Relaxed structures: NiAl6

In NiAl6, a fraction x of the Ni atoms was replaced by Co. Every composition used one cell of 14 atoms with 2 of these sites, and the atoms and the lattice relaxed.

NiAl6 (P-1), relaxed in r2SCAN (VASP) (doubtful: the k-mesh, or the interpolation on it, may be too coarse):
{"group": "P-1", "cell": {"a": 2.737, "b": 5.355, "c": 7.683, "alpha": 77.19, "beta": 89.95, "gamma": 75.43}, "sites": [["Al", "2i", 0.0806, 0.8408, 0.2773], ["Al", "2i", 0.1813, 0.6353, 0.6772], ["Al", "2i", 0.3717, 0.2559, 0.0204], ["Ni", "1f", 0.5, 0, 0.5]]}

NiAl6 (P-1), relaxed in PBEsol (VASP):
{"group": "P-1", "cell": {"a": 2.748, "b": 5.373, "c": 7.688, "alpha": 77.51, "beta": 89.99, "gamma": 75.46}, "sites": [["Al", "2i", 0.0785, 0.8442, 0.2765], ["Al", "2i", 0.183, 0.6321, 0.67], ["Al", "2i", 0.3711, 0.257, 0.021], ["Ni", "1f", 0.5, 0, 0.5]]}

CoNiAl12 (P-1), relaxed in PBEsol (VASP):
{"group": "P-1", "cell": {"a": 5.37, "b": 5.466, "c": 8.168, "alpha": 109.49, "beta": 97.1, "gamma": 104.57}, "sites": [["Al", "2i", 0.153, 0.1797, 0.2783], ["Al", "2i", 0.1578, 0.6778, 0.2799], ["Al", "2i", 0.258, 0.3051, 0.9808], ["Al", "2i", 0.2581, 0.8059, 0.9823], ["Al", "2i", 0.3642, 0.4275, 0.6706], ["Al", "2i", 0.3669, 0.9244, 0.6689], ["Co", "1g", 0, 0.5, 0.5], ["Ni", "1b", 0, 0, 0.5]]}

CoAl6 (P-1), relaxed in r2SCAN (VASP):
{"group": "P-1", "cell": {"a": 2.715, "b": 5.343, "c": 7.694, "alpha": 103.09, "beta": 90.0, "gamma": 104.58}, "sites": [["Al", "2i", 0.0796, 0.1588, 0.2825], ["Al", "2i", 0.1788, 0.3584, 0.6767], ["Al", "2i", 0.3705, 0.7422, 0.0161], ["Co", "1f", 0.5, 0, 0.5]]}

CoAl6 (P-1), relaxed in PBEsol (VASP):
{"group": "P-1", "cell": {"a": 2.723, "b": 5.363, "c": 7.707, "alpha": 77.21, "beta": 89.96, "gamma": 75.45}, "sites": [["Al", "2i", 0.0785, 0.844, 0.282], ["Al", "2i", 0.1801, 0.6383, 0.6698], ["Al", "2i", 0.37, 0.2588, 0.016], ["Co", "1f", 0.5, 0, 0.5]]}
